Relaxed structures: YAlO3

In YAlO3, every Y atom was replaced by In or La. Each began in the structure of YAlO3, and the atoms and the lattice relaxed within its symmetry.

InAlO3 (Pm-3m), held on the lattice of YAlO3, relaxed in PBE (VASP):
{"group": "Pm-3m", "cell": {"a": 3.713}, "sites": [["Al", "1a", 0, 0, 0], ["In", "1b", 0.5, 0.5, 0.5], ["O", "3d", 0, 0, 0.5]]}
